Computed properties of ZnPbS2 (P4/mmm)

ZnPbS2 was built from MgPbS2 (P4/mmm; itself made from PbS by substitution) by replacing Mg by Zn.

PBE: plane-wave DFT (VASP), gave the structure
PET-OMat-S: machine-learned potential, relaxed for itself

Computing times, on virtual CPUs of a shared server
Method | k-points | One run
PBE (VASP) | 9×9×6 | 35 s on 1 CPU
r2SCAN (VASP) | 9×9×6 | 3.5 min on 1 CPU
PET-OMat-S | n/a | under 1 s on 1 CPU
One run is the wall time to compute the 4-atom cell from scratch, at fixed geometry with those k-points, plus any analysis of its bands, orbitals and charges, which differs between methods.

A machine-learned potential finds that this structure, once disturbed, distorts and gains at least 226 meV per atom. The density of states is a broadened average over interpolated bands, and can be 20% or more from the value at the Fermi level itself. The formation energy's elemental references include the S8 molecule. The Fermi velocity is from interpolated bands, which at times puts it 10 to 20% too low.

Property | PBE | PET-OMat-S
Formation energy (eV/atom) | −0.319 | −0.322
Volume per atom (Å³) | 22.36 | 22.46
Bulk modulus (GPa) | n/a | 53
Density of states at E_F (states/eV per atom) | 0.20 | n/a
Mean Fermi velocity (10⁵ m/s) | 7.1 | n/a

It has no band gap in PBE, and the states at the Fermi level are mainly S p and Pb s.

At 0 K, PET-OMat-S finds it unstable, with imaginary vibration at the zone centre (down to 142i cm⁻¹).

The crystal is tetragonal, P4/mmm (No. 123), with a = 3.994 Å, c = 5.607 Å. Its sites are Zn 1d (1/2, 1/2, 1/2); S 1b (0, 0, 1/2), 1c (1/2, 1/2, 0); Pb 1a (0, 0, 0).